Relaxed structures: Hf3ZrC3N

One point defect at a time was put into Hf3ZrC3N: C vacancy (site 3 of 6); N vacancy (next to 3 Hf and 3 Zr). The perfect cell has 48 atoms. Its lattice was held, and the atoms relaxed.

A neutral C vacancy (site 3 of 6) in Hf3ZrC3N (Cm), 48-atom cell, relaxed in r2SCAN:
47
Lattice="0 -5.6764 0 -4.9159 -2.8382 0 -1.6386 -0.9461 -21.3886" pbc="T T T"
N -4.916 -6.61 -21.383
N -3.266 -3.791 -21.383
N -1.65 -0.953 -21.384
Hf -3.277 -5.677 -19.988
Hf -4.916 -2.838 -20.03
Hf -1.639 -2.838 -19.988
C -4.916 -4.726 -18.759
C -1.635 -4.733 -18.759
C -3.282 -1.895 -18.76
Hf -4.916 -6.624 -17.37
Hf -3.279 -3.783 -17.37
Hf -1.637 -0.945 -17.369
C -3.277 -5.677 -16.047
C -4.916 -2.838 -16.049
C -1.639 -2.838 -16.047
Hf -4.916 -4.731 -14.735
Hf -1.64 -4.73 -14.735
Hf -3.277 -1.892 -14.735
C -4.916 -6.622 -13.335
C -3.277 -3.785 -13.335
C -1.638 -0.946 -13.334
Hf -3.277 -5.675 -12.089
Hf -4.917 -2.839 -12.089
Hf -1.638 -2.839 -12.089
N -4.916 -4.73 -10.745
N -1.639 -4.73 -10.745
N -3.277 -1.892 -10.741
Zr -4.913 -6.623 -9.337
Zr -3.277 -3.781 -9.337
Zr -1.641 -0.947 -9.337
C -3.277 -5.674 -8.059
C -4.918 -2.84 -8.06
C -1.636 -2.839 -8.059
Hf -4.916 -4.73 -6.702
Hf -1.638 -4.73 -6.702
Hf -3.277 -1.892 -6.665
C -4.923 -6.618 -5.345
C -3.277 -3.793 -5.345
C -1.631 -0.942 -5.345
Zr -3.277 -5.593 -4.046
Zr -4.988 -2.88 -4.046
Zr -1.566 -2.88 -4.046
C -4.916 -4.73 -2.576
C -1.638 -4.73 -2.576
Hf -5.005 -6.571 -1.284
Hf -3.277 -3.887 -1.284
Hf -1.551 -0.896 -1.284

A neutral C vacancy (site 3 of 6) in Hf3ZrC3N (Cm), 48-atom cell, relaxed in PBEsol (doubtful: it relaxed to a cell whose proportions differ from the given one's by over 8%):
47
Lattice="0 -5.6379 0 -4.8826 -2.819 0 -1.6275 -0.9397 -21.2261" pbc="T T T"
Hf -4.883 -2.819 -19.889
Hf -3.255 -5.638 -19.847
Hf -1.628 -2.819 -19.847
C -4.883 -4.694 -18.61
C -1.624 -4.701 -18.61
C -3.26 -1.882 -18.611
Hf -4.883 -6.579 -17.243
Hf -3.257 -3.758 -17.243
Hf -1.627 -0.939 -17.243
C -3.255 -5.638 -15.924
C -4.883 -2.819 -15.926
C -1.628 -2.818 -15.924
Hf -4.883 -4.699 -14.619
Hf -1.629 -4.698 -14.619
Hf -3.255 -1.879 -14.619
C -4.883 -6.577 -13.238
C -3.255 -3.759 -13.238
C -1.627 -0.94 -13.238
Hf -3.255 -5.637 -11.987
Hf -4.884 -2.82 -11.987
Hf -1.627 -2.82 -11.987
N -4.883 -4.698 -10.659
N -1.627 -4.698 -10.659
N -3.255 -1.879 -10.654
Zr -4.88 -6.578 -9.272
Zr -3.254 -3.756 -9.272
Zr -1.629 -0.94 -9.272
C -3.255 -5.635 -7.991
C -4.885 -2.82 -7.993
C -1.625 -2.82 -7.991
Hf -4.882 -4.698 -6.654
Hf -1.627 -4.698 -6.654
Hf -3.255 -1.879 -6.618
C -4.891 -6.573 -5.3
C -3.255 -3.768 -5.3
C -1.619 -0.935 -5.301
Zr -3.255 -5.559 -4.012
Zr -4.951 -2.858 -4.012
Zr -1.559 -2.858 -4.012
C -4.883 -4.698 -2.57
C -1.627 -4.698 -2.57
Hf -4.967 -6.529 -1.271
Hf -3.255 -3.856 -1.271
Hf -1.544 -0.891 -1.271
N -3.255 -5.626 0.002
N -1.617 -2.825 0.002
N -0.011 -0.007 0.002

A neutral N vacancy (next to 3 Hf and 3 Zr) in Hf3ZrC3N (Cm), 48-atom cell, relaxed in r2SCAN:
47
Lattice="0 -5.6764 0 -4.9159 -2.8382 0 -1.6386 -0.9461 -21.3886" pbc="T T T"
N -4.916 -6.622 -21.363
N -3.277 -3.784 -21.363
N -1.639 -0.946 -21.363
Hf -3.278 -5.677 -19.993
Hf -4.915 -2.838 -19.993
Hf -1.638 -2.837 -19.993
C -4.916 -4.73 -18.764
C -1.639 -4.73 -18.763
C -3.277 -1.892 -18.764
Hf -4.918 -6.624 -17.356
Hf -1.639 -6.62 -17.356
Hf -3.275 -3.785 -17.356
C -3.277 -5.676 -16.045
C -4.916 -2.838 -16.046
C -1.639 -2.839 -16.046
Hf -4.916 -4.73 -14.752
Hf -3.277 -1.892 -14.752
Hf -1.639 -4.73 -14.71
C -4.916 -6.622 -13.324
C -3.278 -3.784 -13.324
C -1.639 -0.947 -13.324
Hf -3.36 -5.724 -12.109
Hf -4.833 -2.886 -12.109
Hf -1.639 -2.743 -12.109
N -4.916 -4.73 -10.75
N -3.277 -1.892 -10.75
Zr -4.836 -6.576 -9.32
Zr -3.357 -3.738 -9.32
Zr -1.638 -1.038 -9.32
C -3.28 -5.678 -8.072
C -4.913 -2.84 -8.072
C -1.639 -2.835 -8.072
Hf -4.916 -4.73 -6.657
Hf -1.638 -4.73 -6.694
Hf -3.277 -1.892 -6.657
C -4.916 -6.622 -5.366
C -3.277 -3.784 -5.366
C -1.639 -0.946 -5.366
Zr -4.918 -8.514 -4.021
Zr -3.276 -5.675 -4.021
Zr -1.639 -2.84 -4.021
C -4.916 -4.73 -2.569
C -1.639 -4.73 -2.57
C -3.277 -1.892 -2.569
Hf -4.915 -6.622 -1.35
Hf -3.278 -3.784 -1.35
Hf -1.639 -0.947 -1.35

A neutral N vacancy (next to 3 Hf and 3 Zr) in Hf3ZrC3N (Cm), 48-atom cell, relaxed in PBEsol (doubtful: it relaxed to a cell whose proportions differ from the given one's by over 8%):
47
Lattice="0 -5.6379 0 -4.8826 -2.819 0 -1.6275 -0.9397 -21.2261" pbc="T T T"
N -4.883 -6.578 -21.204
N -3.255 -3.759 -21.204
N -1.628 -0.939 -21.204
Hf -3.255 -5.638 -19.85
Hf -4.881 -2.819 -19.85
Hf -1.627 -2.818 -19.85
C -4.882 -4.698 -18.615
C -1.627 -4.698 -18.614
C -3.255 -1.879 -18.615
Hf -4.884 -6.578 -17.229
Hf -1.627 -6.575 -17.229
Hf -3.253 -3.759 -17.229
C -3.255 -5.638 -15.922
C -4.883 -2.819 -15.922
C -1.627 -2.819 -15.922
Hf -4.882 -4.698 -14.635
Hf -1.627 -4.698 -14.594
Hf -3.255 -1.879 -14.635
C -4.881 -6.577 -13.226
C -3.256 -3.758 -13.226
C -1.627 -0.941 -13.226
Hf -3.335 -5.684 -12.007
Hf -4.802 -2.865 -12.007
Hf -1.627 -2.727 -12.007
N -4.882 -4.698 -10.661
N -3.255 -1.879 -10.661
Zr -4.804 -6.532 -9.255
Zr -3.334 -3.713 -9.256
Zr -1.628 -1.031 -9.256
C -3.259 -5.64 -8.006
C -4.879 -2.821 -8.006
C -1.628 -2.815 -8.006
Hf -4.883 -4.698 -6.609
Hf -1.628 -4.698 -6.646
Hf -3.255 -1.879 -6.609
C -4.883 -6.578 -5.325
C -3.255 -3.759 -5.325
C -1.628 -0.94 -5.325
Zr -4.885 -8.456 -3.986
Zr -3.254 -5.637 -3.986
Zr -1.628 -2.821 -3.986
C -4.883 -4.698 -2.562
C -1.628 -4.698 -2.563
C -3.255 -1.879 -2.562
Hf -4.882 -6.577 -1.334
Hf -3.256 -3.759 -1.334
Hf -1.628 -0.941 -1.334
